Relaxed structures: VNiSi

One point defect at a time was put into VNiSi: Ni-on-Si antisite; Ni interstitial. The perfect cell has 24 atoms. Its lattice was held, and the atoms relaxed.

A neutral Ni-on-Si antisite in VNiSi (F-43m), 24-atom cell, spin-polarized, relaxed in PBEsol (VASP):
{"group": "F-43m", "cell": {"a": 10.841}, "sites": [["Ni", "4d", 0.25, 0.25, 0.75], ["Ni", "16e", 0.1201, 0.1201, 0.6201], ["Ni", "16e", 0.1262, 0.1262, 0.1262], ["Si", "4c", 0.25, 0.25, 0.25], ["Si", "24f", 0, 0, 0.2484], ["V", "4a", 0, 0, 0], ["V", "4b", 0, 0, 0.5], ["V", "24g", 0.0072, 0.25, 0.75]]}

A neutral Ni interstitial in VNiSi (F-43m), 24-atom cell, spin-polarized, relaxed in PBEsol (VASP):
{"group": "F-43m", "cell": {"a": 10.841}, "sites": [["Ni", "4a", 0, 0, 0], ["Ni", "4c", 0.25, 0.25, 0.25], ["Ni", "4d", 0.25, 0.25, 0.75], ["Ni", "24f", 0, 0, 0.2496], ["Si", "16e", 0.123, 0.123, 0.377], ["Si", "16e", 0.1265, 0.1265, 0.8735], ["V", "16e", 0.1252, 0.1252, 0.6252], ["V", "16e", 0.1307, 0.1307, 0.1307]]}
